Relaxed structures: In2GaAlO4

One point defect at a time was put into In2GaAlO4: O vacancy (next to 3 Ga); Ga vacancy; Al interstitial. The perfect cell has 32 atoms. Its lattice was held, and the atoms relaxed.

A neutral O vacancy (next to 3 Ga) in In2GaAlO4 (P-3m1), 32-atom cell, relaxed in PBEsol (VASP):
{"group": "P3m1", "cell": {"a": 5.893, "c": 12.987}, "sites": [["Al", "1b", "1/3", "2/3", 0.9992], ["Al", "3d", 0.3309, 0.1654, 0.0015], ["Ga", "1b", "1/3", "2/3", 0.495], ["Ga", "3d", 0.3412, 0.1706, 0.5011], ["In", "1a", 0, 0, 0.2667], ["In", "1c", "2/3", "1/3", 0.7575], ["In", "3d", 0.1665, 0.3329, 0.7546], ["In", "3d", 0.5001, 0.0002, 0.2431], ["O", "1a", 0, 0, 0.0763], ["O", "1c", "2/3", "1/3", 0.5809], ["O", "1c", "2/3", "1/3", 0.9274], ["O", "3d", 0.0008, 0.5004, 0.0714], ["O", "3d", 0.1634, 0.3269, 0.5734], ["O", "3d", 0.166, 0.332, 0.9267], ["O", "3d", 0.5016, 0.0031, 0.4205]]}

A neutral Ga vacancy in In2GaAlO4 (P-3m1), 32-atom cell, spin-polarized, relaxed in PBEsol (VASP):
{"group": "P-3m1", "cell": {"a": 5.893, "c": 12.987}, "sites": [["Al", "1a", 0, 0, 0], ["Al", "3e", 0, 0.5, 0], ["Ga", "3f", 0, 0.5, 0.5], ["In", "2d", "1/3", "2/3", 0.7518], ["In", "6i", 0.1648, 0.3297, 0.2527], ["O", "2d", "1/3", "2/3", 0.5834], ["O", "2d", "1/3", "2/3", 0.9264], ["O", "6i", 0.1669, 0.3337, 0.0741], ["O", "6i", 0.1799, 0.3598, 0.4163]]}

A neutral Al interstitial in In2GaAlO4 (P-3m1), 32-atom cell, relaxed in PBEsol (VASP):
33
Lattice="5.893 0 0 -2.9465 5.1035 0 0 0 12.9866" pbc="T T T"
O 0 1.685 0.856
O 2.947 1.702 0.895
O -1.488 4.262 0.856
O 1.488 4.262 0.856
In 0 1.83 2.944
In -1.363 4.189 2.945
In 1.363 4.189 2.945
In 2.947 1.7 3.293
Ga 0 0.003 4.62
O 2.947 1.703 5.644
O 0 1.567 5.761
O -1.597 4.327 5.767
O 1.597 4.327 5.767
Ga 2.947 0.022 6.64
Ga 1.49 2.544 6.638
Ga 4.403 2.544 6.638
Al -2.947 5.103 7.07
O 0 3.405 7.567
O 1.481 0.858 7.709
O 4.413 0.858 7.709
O 2.947 3.393 7.71
In 0 3.395 9.834
In 1.485 0.849 9.884
In 4.408 0.849 9.884
In 2.947 3.379 9.884
O 1.472 0.85 12.044
O 4.421 0.85 12.044
O 2.947 3.404 12.044
O 0 3.403 12.053
Al 0 0 12.918
Al 2.947 0.02 12.945
Al 1.49 2.542 12.945
Al 4.403 2.542 12.945
